Relaxed structures: LuAuGe

Hydrostatic pressure was applied to LuAuGe. The atoms and the lattice relaxed at each pressure.

LuAuGe (P63mc), relaxed in RPBE (SIESTA):
{"group": "P6_3mc", "cell": {"a": 4.494, "c": 7.243}, "sites": [["Au", "2b", "1/3", "2/3", 0.6972], ["Ge", "2b", "1/3", "2/3", 0.2899], ["Lu", "2a", 0, 0, 0.4956]]}

LuAuGe (P63mc), at 4 GPa, relaxed in PBEsol (our DFT code):
{"group": "P6_3mc", "cell": {"a": 4.344, "c": 6.897}, "sites": [["Au", "2b", "1/3", "2/3", 0.6992], ["Ge", "2b", "1/3", "2/3", 0.2885], ["Lu", "2a", 0, 0, 0.4949]]}

LuAuGe (P63mc), at 4 GPa, relaxed in r2SCAN (our DFT code):
{"group": "P6_3mc", "cell": {"a": 4.356, "c": 7.024}, "sites": [["Au", "2b", "1/3", "2/3", 0.6981], ["Ge", "2b", "1/3", "2/3", 0.29], ["Lu", "2a", 0, 0, 0.4946]]}

LuAuGe (P63mc), at 4 GPa, relaxed in RPBE (SIESTA):
{"group": "P6_3mc", "cell": {"a": 4.45, "c": 7.102}, "sites": [["Au", "2b", "1/3", "2/3", 0.6983], ["Ge", "2b", "1/3", "2/3", 0.29], ["Lu", "2a", 0, 0, 0.4944]]}

LuAuGe (P63mc), at 8 GPa, relaxed in PBEsol (our DFT code):
{"group": "P6_3mc", "cell": {"a": 4.312, "c": 6.791}, "sites": [["Au", "2b", "1/3", "2/3", 0.7005], ["Ge", "2b", "1/3", "2/3", 0.2877], ["Lu", "2a", 0, 0, 0.4945]]}

LuAuGe (P63mc), at 8 GPa, relaxed in r2SCAN (our DFT code):
{"group": "P6_3mc", "cell": {"a": 4.324, "c": 6.915}, "sites": [["Au", "2b", "1/3", "2/3", 0.6992], ["Ge", "2b", "1/3", "2/3", 0.2894], ["Lu", "2a", 0, 0, 0.4941]]}

LuAuGe (P63mc), at 8 GPa, relaxed in RPBE (SIESTA):
{"group": "P6_3mc", "cell": {"a": 4.41, "c": 6.985}, "sites": [["Au", "2b", "1/3", "2/3", 0.7001], ["Ge", "2b", "1/3", "2/3", 0.2885], ["Lu", "2a", 0, 0, 0.4941]]}

LuAuGe (P63mc), at 12 GPa, relaxed in PBEsol (our DFT code):
{"group": "P6_3mc", "cell": {"a": 4.285, "c": 6.699}, "sites": [["Au", "2b", "1/3", "2/3", 0.7016], ["Ge", "2b", "1/3", "2/3", 0.2869], ["Lu", "2a", 0, 0, 0.4942]]}

LuAuGe (P63mc), at 12 GPa, relaxed in r2SCAN (our DFT code):
{"group": "P6_3mc", "cell": {"a": 4.295, "c": 6.82}, "sites": [["Au", "2b", "1/3", "2/3", 0.7001], ["Ge", "2b", "1/3", "2/3", 0.2887], ["Lu", "2a", 0, 0, 0.4938]]}

LuAuGe (P63mc), at 12 GPa, relaxed in RPBE (SIESTA):
{"group": "P6_3mc", "cell": {"a": 4.378, "c": 6.873}, "sites": [["Au", "2b", "1/3", "2/3", 0.701], ["Ge", "2b", "1/3", "2/3", 0.2881], ["Lu", "2a", 0, 0, 0.4936]]}
